Relaxed structures: Cu4OS

Films of Cu4OS with (110) faces were cut to different thicknesses. Each has the bulk's composition, and bare surfaces. The in-plane lattice was held at the bulk's, and all atoms relaxed.

Cu4OS (P-43m), relaxed in PBEsol (VASP):
{"group": "P-43m", "cell": {"a": 4.541}, "sites": [["Cu", "4e", 0.2335, 0.2335, 0.7665], ["O", "1a", 0, 0, 0], ["S", "1b", 0.5, 0.5, 0.5]]}

The (110) surface of Cu4OS (P-43m), 6.4 Å film, relaxed in PBEsol (VASP):
12
Lattice="4.5406 0 0 0 6.4214 0 0 0 19.2098" pbc="T T F"
S 2.237 0 7.47
Cu 1.628 3.211 7.868
Cu 3.424 1.642 8.179
Cu 3.424 4.779 8.179
O 4.392 3.211 8.505
Cu 0.787 0 9.032
Cu 0.787 3.211 10.178
O 4.392 0 10.704
Cu 3.424 1.568 11.03
Cu 3.424 4.853 11.03
Cu 1.628 0 11.341
S 2.237 3.211 11.74

The (110) surface of Cu4OS (P-43m), 9.6 Å film, relaxed in PBEsol (VASP):
18
Lattice="4.5406 0 0 0 6.4214 0 0 0 22.4203" pbc="T T F"
O 0.306 3.211 8.028
S 2.455 0 8.136
Cu 3.801 1.664 8.169
Cu 3.801 4.758 8.169
Cu 2.022 3.211 8.965
Cu 1.095 0 9.812
Cu 4.297 3.211 10.021
O 4.363 0 11.21
Cu 3 1.365 11.21
S 1.76 3.211 11.21
Cu 3 5.057 11.21
Cu 4.297 3.211 12.399
Cu 1.095 0 12.608
Cu 2.022 3.211 13.456
S 2.455 0 14.284
Cu 3.801 1.664 14.251
Cu 3.801 4.758 14.251
O 0.306 3.211 14.393
